Relaxed structures: InAlPSb

In InAlPSb, every Sb atom was replaced by As or Bi. Each began in the structure of InAlPSb, and the atoms and the lattice relaxed within its symmetry.

InAlPBi (P3m1), held on the lattice of InAlPSb, relaxed in PBE (VASP):
{"group": "P3m1", "cell": {"a": 4.254, "c": 7.136}, "sites": [["Al", "1a", 0, 0, 0.4661], ["Bi", "1a", 0, 0, 0.8493], ["In", "1c", "2/3", "1/3", 0.039], ["P", "1c", "2/3", "1/3", 0.3955]]}
